Relaxed structures: RbKNaSb

Films of RbKNaSb with (10-10) faces were cut to different thicknesses. Each has the bulk's composition, and bare surfaces. Indices refer to the conventional cell of the ordered crystal (P-3m1). The in-plane lattice was held at the bulk's, and all atoms relaxed.

RbKNaSb (P-3m1), relaxed in r2SCAN:
{"group": "P-3m1", "cell": {"a": 5.669, "c": 11.357}, "sites": [["K", "2d", "1/3", "2/3", 0.5836], ["Na", "2c", 0, 0, 0.265], ["Rb", "2d", "1/3", "2/3", 0.9109], ["Sb", "2d", "1/3", "2/3", 0.2595]]}

The (10-10) surface of RbKNaSb (P-3m1), 4.9 Å film, relaxed in r2SCAN:
8
Lattice="5.6686 0 0 0 11.3555 0 0 0 16.2486" pbc="T T F"
Rb 0 11.348 6.049
K 0 5.685 6.198
Sb 0 2.869 8.114
Na 2.834 2.937 8.106
Na 2.834 8.419 8.143
Sb 0 8.486 8.135
K 0 5.67 10.051
Rb 0 0.008 10.2

The (10-10) surface of RbKNaSb (P-3m1), 4.9 Å film, relaxed in PBEsol:
8
Lattice="5.6252 0 0 0 11.2242 0 0 0 16.2486" pbc="T T F"
Rb 0 11.213 6.079
K 0 5.623 6.211
Sb 0 2.834 8.11
Na 2.813 2.933 8.092
Sb 0 8.391 8.139
Na 2.813 8.291 8.156
K 0 5.601 10.037
Rb 0 0.011 10.169

The (10-10) surface of RbKNaSb (P-3m1), 9.7 Å film, relaxed in r2SCAN:
16
Lattice="5.6686 0 0 0 11.3555 0 0 0 21.1214" pbc="T T F"
Rb 0 10.886 5.95
K 0 6.13 6.062
Sb 0 2.89 6.754
Na 2.834 2.947 6.823
Na 2.834 8.326 8.058
Sb 0 8.44 8.94
K 0 4.744 9.687
Rb 0 1.043 9.816
Rb 2.834 10.312 11.305
K 2.834 6.612 11.434
Sb 2.834 2.915 12.182
Na 0 3.03 13.063
Na 0 8.408 14.299
Sb 2.834 8.465 14.368
K 2.834 5.226 15.06
Rb 2.834 0.469 15.171

The (10-10) surface of RbKNaSb (P-3m1), 9.7 Å film, relaxed in PBEsol:
16
Lattice="5.6252 0 0 0 11.2242 0 0 0 21.1214" pbc="T T F"
Rb 0 10.78 6.086
K 0 6.045 6.161
Sb 0 2.859 6.881
Na 2.813 2.93 7.471
Na 2.813 8.212 8.049
Sb 0 8.346 9.05
K 0 4.71 9.782
Rb 0 1.026 9.914
Rb 2.813 10.198 11.208
K 2.813 6.514 11.339
Sb 2.813 2.878 12.071
Na 0 3.012 13.073
Na 0 8.294 13.651
Sb 2.813 8.365 14.24
Rb 2.813 0.444 15.036
K 2.813 5.179 14.96

The (10-10) surface of RbKNaSb (P-3m1), 14.6 Å film, relaxed in r2SCAN:
24
Lattice="5.6686 0 0 0 11.3555 0 0 0 25.9943" pbc="T T F"
Rb 0 10.961 5.963
K 0 6.119 6.202
Sb 0 2.903 6.778
Na 2.834 2.953 7.649
Na 2.834 8.376 8.187
Sb 0 8.418 9.266
K 0 4.625 9.829
Rb 0 1.055 9.853
K 2.834 6.525 11.247
Rb 2.834 10.438 11.205
Sb 2.834 2.932 11.684
Na 0 8.367 12.802
Na 0 2.988 13.192
Sb 2.834 8.423 14.311
K 2.834 4.831 14.747
Rb 2.834 0.917 14.79
Rb 0 10.3 16.142
K 0 6.73 16.166
Sb 0 2.938 16.728
Na 2.834 2.979 17.807
Na 2.834 8.403 18.345
Sb 0 8.452 19.216
K 0 5.236 19.792
Rb 0 0.394 20.032

The (10-10) surface of RbKNaSb (P-3m1), 14.6 Å film, relaxed in PBEsol:
24
Lattice="5.6252 0 0 0 11.2242 0 0 0 25.9943" pbc="T T F"
Rb 0 10.835 6.058
K 0 6.068 6.268
Sb 0 2.878 6.854
Na 2.813 2.928 7.853
Na 2.813 8.291 8.202
Sb 0 8.339 9.342
Rb 0 1.029 9.881
K 0 4.609 9.859
K 2.813 6.467 11.284
Rb 2.813 10.298 11.252
Sb 2.813 2.895 11.645
Na 0 8.271 12.827
Na 0 2.953 13.167
Sb 2.813 8.33 14.35
Rb 2.813 0.926 14.742
K 2.813 4.757 14.71
K 0 6.615 16.135
Rb 0 10.195 16.113
Sb 0 2.885 16.652
Na 2.813 2.934 17.793
Na 2.813 8.296 18.141
Sb 0 8.346 19.14
K 0 5.156 19.726
Rb 0 0.389 19.936
